Triclinic Cs2Sb2STe3 from first principles

Cs2Sb2STe3 was modelled from Rb2Sb2STe3 (P1) by replacing Rb by Cs.

How was it computed?
Our DFT code relaxed the cell in r2SCAN, with our DFT code's soft PAW datasets, plane waves to 500 eV, Gaussian smearing of 0.02 eV. That geometry also served for the hybrid HSE06 (VASP). A copy was also relaxed with PBEsol (our DFT code).

Computing times, on virtual CPUs of a shared AMD EPYC server
Method | k-points | One run
r2SCAN (our DFT code) | 4×4×3 | 2.4 min on 1 CPU
PBEsol (our DFT code) | 4×4×3 | 1.7 min on 1 CPU
PBE0-1/3 (VASP) | 2×2×2 | not given
HSE06 (VASP) | 2×2×2 | not given
One run is the wall time to compute the 8-atom cell from scratch, at fixed geometry with those k-points, plus any analysis of its bands, orbitals and charges, which differs between methods.

Spin-orbit coupling is left out of the properties listed below, though the crystal holds Sb and Te. The formation energy's elemental references include the S8 molecule.

What does the calculation predict?
Property | Method and value
Band gap (eV) | r2SCAN gives 1.53, HSE06 gives 1.90, PBEsol gives 1.08
Formation energy (eV/atom) | r2SCAN gives −0.691, PBEsol gives −0.546
Volume per atom (Å³) | r2SCAN gives 45.22, PBEsol gives 41.66
Bulk modulus (GPa) | PBEsol gives 11

In r2SCAN the gap is indirect; the valence edge is mainly Te p; the conduction edge is mainly Sb p and Te p. PBE0-1/3 typically makes a semiconductor's gap 1.1 eV too wide. The hybrid PBE0-1/3 in the program VASP disagrees on the band gap, giving 3.02 eV.

What is known of its stability?
At 0 K, r2SCAN finds a vibration that is very soft or unstable.

Where are the atoms?
Triclinic, P1 (No. 1), with a = 6.824 Å, b = 7.441 Å, c = 7.632 Å, α = 103.4°, β = 98.2°, γ = 101.7°
S (0.509, 0.098, 0.052)
Cs (0.992, 0.002, 0.069), (0.371, 0.736, 0.628)
Sb (0.557, 0.396, 0.979), (0.714, 0.261, 0.461)
Te (0.330, 0.214, 0.554), (0.798, 0.608, 0.369), (0.927, 0.433, 0.847)